Crystal record: Ca5WN4Se2 (P21/m)

This crystal was derived from Ca5WN4O2 (P21/m) by replacing O by Se.

PBEsol: plane-wave DFT (VASP), gave the structure
HSE06@PBE: hybrid DFT (GPAW), at the PBEsol geometry
PET-OMAD-S: machine-learned potential, relaxed for itself

Computing times, on virtual CPUs of a shared server
Method | k-points | One run
PBEsol (VASP) | 3×3×3 | not given
HSE06@PBE (GPAW) | 2×2×1 | 4.6 min on 8 CPUs
PET-OMAD-S | n/a | under 1 s on 1 CPU
One run is the wall time to compute the 24-atom cell from scratch, at fixed geometry with those k-points, plus any analysis of its bands, orbitals and charges, which differs between methods.

An atom moved by 1.3 Å as the cell relaxed, so its bonds may not be those that it was built with. A machine-learned potential finds that this structure, once disturbed, distorts and gains at least 79 meV per atom. Spin-orbit coupling is left out of the properties listed below, though the crystal holds W.

Property | Method and value
Band gap (eV) | PBEsol gives 1.92, HSE06@PBE gives 3.06
Formation energy (eV/atom) | PBEsol gives −1.268
Volume per atom (Å³) | PBEsol gives 19.18, PET-OMAD-S gives 19.09
Bulk modulus (GPa) | PET-OMAD-S gives 49

In PBEsol the gap is direct; the valence edge is mainly N p. mBJ in the program VASP has no result, as it failed a test of convergence.

At 0 K, PET-OMAD-S finds it unstable, with imaginary vibration at the zone centre (down to 111i cm⁻¹).

data_Ca5WN4Se2
_symmetry_space_group_name_H-M 'P21/m'
_symmetry_Int_Tables_number 11
_cell_length_a 6.153
_cell_length_b 7.619
_cell_length_c 9.827
_cell_angle_alpha 90
_cell_angle_beta 91.98
_cell_angle_gamma 90
loop_
_atom_site_label
_atom_site_fract_x
_atom_site_fract_y
_atom_site_fract_z
N1 0.2998 0.0546 0.2645
N2 0.0135 0.75 0.5229
N3 0.4792 0.25 0.5042
Se1 0.2122 0.25 0.8333
Se2 0.8277 0.25 0.1543
Ca1 0.7087 0.0241 0.3796
Ca2 0.4082 0.25 0.0968
Ca3 0 0 0
Ca4 0.2342 0.75 0.3233
W1 0.2444 0.25 0.3761